ScVGe2 (Pmn21)

The starting structure is that of ZrSi (Pnma), with Si replaced by Ge and Zr replaced by equal parts of Sc and V in one ordered arrangement.

GPAW relaxed the cell in PBE, with GPAW's PBE PAW data sets, plane waves to 500 eV, Gaussian smearing of 0.02 eV. A copy was also relaxed with the machine-learned potential PET-OMat-S.

Computing times, on virtual CPUs of a shared server
Method | k-points | One run
PBE (GPAW) | 7×4×5 | 5.8 min on 6 CPUs
TPSS (VASP) | 7×4×5 | not given
PET-OMat-S | n/a | under 1 s on 1 CPU
One run is the wall time to compute the 8-atom cell from scratch, at fixed geometry with those k-points, plus any analysis of its bands, orbitals and charges, which differs between methods.

data_ScVGe2
_symmetry_space_group_name_H-M 'Pmn21'
_symmetry_Int_Tables_number 31
_cell_length_a 3.744
_cell_length_b 6.9
_cell_length_c 5.201
_cell_angle_alpha 90
_cell_angle_beta 90
_cell_angle_gamma 90
loop_
_atom_site_label
_atom_site_fract_x
_atom_site_fract_y
_atom_site_fract_z
Sc1 0 0.5742 0.1327
V1 0 0.0664 0.3713
Ge1 0 0.7237 0.6587
Ge2 0 0.185 0.8373

Sc has 7 Ge at 2.67 to 3.09 Å; V has 7 Ge at 2.56 to 2.90 Å.

Method | Formation energy (eV/atom) | Volume per atom (Å³) | Bulk modulus (GPa)
PBE | −0.450 | 16.79 | n/a
PET-OMat-S | −0.438 | 16.86 | 115

It has no band gap in PBE.

At 0 K, PET-OMat-S finds no imaginary vibration in a supercell of 64 atoms.